Relaxed structures: AuAg2In

One point defect at a time was put into AuAg2In: Au vacancy; Ne interstitial. The perfect cell has 32 atoms. Its lattice was held, and the atoms relaxed.

A neutral Au vacancy in AuAg2In (P4/mmm), 32-atom cell, relaxed in r2SCAN:
{"group": "I4/mmm", "cell": {"a": 11.634, "c": 8.678}, "sites": [["Ag", "16k", 0.1251, 0.3749, 0.25], ["Ag", "16m", 0.1243, 0.1243, 0.2483], ["Au", "2a", 0, 0, 0], ["Au", "4c", 0, 0.5, 0], ["Au", "8h", 0.2459, 0.2459, 0.5], ["In", "8i", 0, 0.2505, 0], ["In", "8j", 0, 0.242, 0.5]]}

A neutral Au vacancy in AuAg2In (P4/mmm), 32-atom cell, relaxed in PBEsol:
{"group": "I4/mmm", "cell": {"a": 11.556, "c": 8.518}, "sites": [["Ag", "16k", 0.1251, 0.3749, 0.25], ["Ag", "16m", 0.1244, 0.1244, 0.2477], ["Au", "2a", 0, 0, 0], ["Au", "4c", 0, 0.5, 0], ["Au", "8h", 0.2461, 0.2461, 0.5], ["In", "8i", 0, 0.2507, 0], ["In", "8j", 0, 0.241, 0.5]]}

A neutral Ne interstitial in AuAg2In (P4/mmm), 32-atom cell, relaxed in r2SCAN:
33
Lattice="0 0 -8.6778 0 -8.2262 4.3389 -8.2262 0 -4.3389" pbc="T T T"
Ag -6.17 -1.791 -8.887
Au -6.17 -4.107 -7.573
In -8.17 -6.112 -6.564
In -4.17 -6.112 -6.564
In -8.167 -2.115 -6.562
In -4.172 -2.115 -6.562
Au -2.058 0 -6.56
Au -6.17 -8.007 -6.471
Au -2.275 -4.113 -6.467
In -0.037 -2.019 -6.519
Au -6.17 -0.218 -6.464
Ne -6.17 -4.123 -5.09
Ag -0.261 -4.114 -4.548
Ag -4.033 -8.217 -4.376
Ag -2.066 -6.248 -4.376
Ag -2.066 -1.978 -4.375
Ag -4.036 -0.009 -4.375
Ag -6.17 -6.45 -4.098
Ag -3.838 -4.112 -4.099
Ag -6.17 -1.786 -4.1
In -4.076 -6.207 -2.181
Au -6.17 -4.113 -2.152
In -4.076 -2.019 -2.18
Au -2.055 0 -2.221
Au -1.838 -4.113 -2.128
Ag -6.17 -6.426 -0.208
Ag -3.852 -4.114 -0.209
Ag -0.08 -8.217 -0.037
Ag -2.047 -6.248 -0.037
Ag -2.047 -1.978 -0.036
Ag -0.077 -0.009 -0.036
Ag -0.275 -4.112 0.24
In -0.037 -6.207 2.158

A neutral Ne interstitial in AuAg2In (P4/mmm), 32-atom cell, relaxed in PBEsol:
33
Lattice="0 0 -8.5182 0 -8.1713 4.2591 -8.1713 0 -4.2591" pbc="T T T"
Ag -6.129 -1.775 -8.726
Ag -2.032 -1.967 -8.549
Ag -0.075 -0.011 -8.549
Au -6.129 -4.081 -7.451
Au -6.129 -7.961 -6.362
In -8.106 -6.063 -6.435
In -4.151 -6.063 -6.435
Au -2.253 -4.085 -6.359
In -8.104 -2.11 -6.433
In -4.153 -2.11 -6.433
In -0.036 -2.006 -6.398
Au -6.129 -0.21 -6.356
Au -2.044 0 -6.432
Ne -6.129 -4.094 -5.01
Ag -0.264 -4.086 -4.466
Ag -4.009 -8.161 -4.291
Ag -2.054 -6.204 -4.291
Ag -2.053 -1.967 -4.29
Ag -4.011 -0.011 -4.29
Ag -6.129 -6.395 -4.031
Ag -3.824 -4.084 -4.031
Ag -6.129 -1.785 -4.032
Au -2.042 0 -2.173
In -4.049 -6.164 -2.14
Au -6.129 -4.085 -2.09
Au -1.833 -4.085 -2.1
In -4.049 -2.006 -2.139
Ag -6.129 -6.389 -0.207
Ag -3.821 -4.086 -0.207
Ag -0.077 -8.161 -0.032
Ag -2.032 -6.204 -0.032
Ag -0.262 -4.084 0.228
In -0.036 -6.164 2.119
